Ca2Au3Si (R-3m)

This crystal was derived from Ca2Ir3Si (R-3m) by replacing Ir by Au.

How was it computed?
Our DFT code relaxed the cell in r2SCAN, with our DFT code's soft PAW datasets, plane waves to 500 eV, Gaussian smearing of 0.1 eV. A copy was also relaxed with the hybrid HSE06 (our DFT code).

Computing times, on virtual CPUs of a shared AMD EPYC server
Method | k-points | One run
r2SCAN (our DFT code) | 9×9×9 | 51 s on 1 CPU
MS2 (VASP) | 9×9×9 | not given
HSE06 (our DFT code) | 7×7×7 | 36 s on 6 CPUs
HISS (our DFT code) | 7×7×7 | 33 s on 6 CPUs
One run is the wall time to compute the 6-atom cell from scratch, at fixed geometry with those k-points, plus any analysis of its bands, orbitals and charges, which differs between methods.

The plasma energy is the unscreened one, from the bands' slopes on the Fermi surface, which was sampled on a fine grid of its own, and not on the k-mesh. It is not the plasmon's energy, which is shifted by transitions between bands. Among metals that have been measured, Drude fits to optical data mostly come within 10% of such values for simple and noble metals. They are up to about 40% lower for transition metals and their compounds, and lower still for strongly correlated ones. The mean over directions is a root mean square. Spin-orbit coupling can matter with Au: in tests on metals with 5d elements, it lowered the plasma energy by 5% typically and 17% at most. The resistivity is only the part that phonons cause in a perfect, ordered crystal, by the Boltzmann equation with harmonic phonons and no thermal expansion. In tests, half of 74 compounds measured 1.1 to 2 times r2SCAN's value, or 1.2 to 2.1 times PBEsol's, in part from their defects. A quarter measured more, carbides often several times as much, and a few about a third less than was computed. Spin-orbit coupling is left out, and can matter with Au: in tests with Ta, W, Re, Ir and Pt, leaving it out put the resistivity 4 to 36% low. The mean over directions is the inverse of the mean conductivity, and is near a polycrystal's value. HSE06 tends to make a metal's bands too wide and its moments too large, so a GGA is often nearer to measurement.

What does the calculation predict?
Property | r2SCAN | HSE06
Formation energy (eV/atom) | −0.613 | −0.534
Volume per atom (Å³) | 20.03 | 20.30
Resistivity from phonons at 300 K (mean over directions), in μΩ cm | 19.2 | n/a
Drude plasma energy (mean over directions), in eV | 5.65 | n/a

It has no band gap in r2SCAN. It has none in HSE06 or HISS either. Local-orbital vdW-DF2 in the program SIESTA disagrees on the volume per atom, giving 22.79 Å³.

What is known of its stability?
At 0 K, r2SCAN finds no imaginary vibration in a supercell of 48 atoms.

Where are the atoms?
{"space_group": "R-3m (No. 166, hexagonal axes)", "abc_angstrom": [5.727, 5.727, 12.693], "angles": [90, 90, 120], "sites": [["Si", "3a", 0, 0, 0], ["Ca", "6c", 0, 0, 0.373], ["Au", "9d", 0, 0.5, 0.5]]}